Computed properties of Cs4K2SbAs (P-6m2)

This crystal was derived from Cs4K2SbBi (P-6m2) by replacing Bi by As.

Method
Structure relaxed by HSE06 in the program VASP. Also run on that structure: SCAN (GPAW). Relaxed separately: r2SCAN (VASP) and the machine-learned potential MACE-MPA-0.

Computing times, on virtual CPUs of a shared Intel Xeon server
Method | k-points | One run
HSE06 (VASP) | 2×2×1 | not given
r2SCAN (VASP) | 5×5×2 | not given
SCAN (GPAW) | 5×5×2 | 9.9 min on 6 CPUs
MGGAC (VASP) | 5×5×2 | not given
MACE-MPA-0 | n/a | under 1 s on 1 CPU
One run is the wall time to compute the 8-atom cell from scratch, at fixed geometry with those k-points, plus any analysis of its bands, orbitals and charges, which differs between methods. Semilocal runs correct the energies, forces and stresses of HSE06 (VASP) for a coarse k-mesh, and a single run's time leaves them out.

Spin-orbit coupling is left out of the properties listed below, though the crystal holds Sb. Optical values are for the mean permittivity over polarisations, from direct transitions, broadened by 0.1 eV or more, and lack excitons, local fields and phonons. They have a k-mesh of their own (8×8×4), which can leave them a few per cent off. For HSE06 they come from its own bands, often on a coarser mesh. The onset of absorption is not the band gap. In tests on known crystals, it was typically 23% too low in PBEsol and 8% too low in r2SCAN, but 9% too high with the hybrid HSE06. The HSE06 k-mesh is coarse, which can put its gap about 0.1 eV off.

Properties
Band gap (eV): HSE06 gives 0.66, r2SCAN gives 0.46, SCAN gives 0.41
Formation energy (eV/atom): HSE06 gives −0.387, r2SCAN gives −0.496, MACE-MPA-0 gives −0.334
Volume per atom (Å³): HSE06 gives 48.11, r2SCAN gives 47.90, MACE-MPA-0 gives 47.66
Onset of strong absorption (10 per μm), in eV: HSE06 gives 1.79, r2SCAN gives 1.46
Reflectance at 589 nm (%): HSE06 gives 33.7, r2SCAN gives 21.2
Refractive index at 589 nm: HSE06 gives 2.86, r2SCAN gives 2.11

In HSE06 the gap is indirect; the valence edge is mainly Sb p and As p. Local-orbital LDA in the program PySCF disagrees on the band gap, giving 0.03 eV. All-electron PBEsol in the program FLEUR disagrees on the band gap, giving 0.13 eV.

Stability
At 0 K, PBEsol in the program VASP finds no imaginary vibration at the zone centre, though MACE-MPA-0 finds a vibration that is very soft or unstable.

Structure
The crystal is hexagonal (P-6m2). Its primitive cell in extended XYZ format, in Å:
8
Lattice="6.1261 0 0 -3.063 5.3053 0 0 0 11.8427" pbc="T T T"
K 3.063 1.768 0
K 3.063 1.768 5.921
Sb 0 3.537 5.921
Cs 0 0 3.901
Cs 0 0 7.942
Cs 0 3.537 1.908
Cs 0 3.537 9.935
As 0 0 0